Computed properties of Lu2ZnGe2 (Immm)

This crystal was built from Lu2AlSi2 (Immm) by replacing Al by Zn, then replacing Si by Ge.

Method
The geometry is from r2SCAN (500 eV cutoff) under symmetry constraints. Values from the hybrid HSE06, PBEsol and the hybrid HSE12s+SOC follow a separate relaxation.

Computing times, on virtual CPUs of a shared AMD EPYC server
Method | k-points | One run
r2SCAN | 12×12×12 | 2.2 min on 1 CPU
PBEsol | 12×12×12 | 97 s on 1 CPU
r2SCAN+SOC | 12×12×12 | 78 s on 4 CPUs
HSE06 | 10×10×10 | 2 min on 12 CPUs
HSE12s+SOC | 10×10×10 | 4.6 min on 16 CPUs
One run is the wall time to compute the 5-atom cell from scratch, at fixed geometry with those k-points, plus any analysis of its bands, orbitals and charges, which differs between methods.

HSE06 tends to make a metal's bands too wide and its moments too large, so a GGA is often nearer to measurement. HSE12s+SOC tends to make a metal's bands too wide and its moments too large, so a GGA is often nearer to measurement. HSE12s is a refit of the screened hybrid HSE06, with more exact exchange of half the range. The density of states is a broadened average over interpolated bands, and can be 20% or more from the value at the Fermi level itself.

Structure
The crystal is orthorhombic, Immm (No. 71), with a = 4.035 Å, b = 5.816 Å, c = 8.442 Å. Its sites are Zn 2b (1/2, 0, 0); Ge 4g (0, 0.282, 0); Lu 4i (0, 0, 0.289).

Properties
Property | r2SCAN | HSE06 | PBEsol | HSE12s+SOC
Formation energy (eV/atom) | −0.657 | −0.659 | −0.642 | n/a
Volume per atom (Å³) | 19.81 | 20.24 | 19.34 | 20.33
Bulk modulus (GPa) | 88 | 83 | 89 | n/a
Density of states at E_F (states/eV per atom) | 0.60 | 0.51 | 0.66 | 0.53
Shear modulus (GPa) | 47 | 51 | 48 | n/a
Debye temperature from elasticity (K) | 275 | 285 | 276 | n/a
Highest phonon at Γ (cm⁻¹) | n/a | 225 | 217 | n/a

It has no band gap in r2SCAN. It has none in HSE06 or HSE12s+SOC either.

Stability
At 0 K, PBEsol finds no imaginary vibration at the zone centre.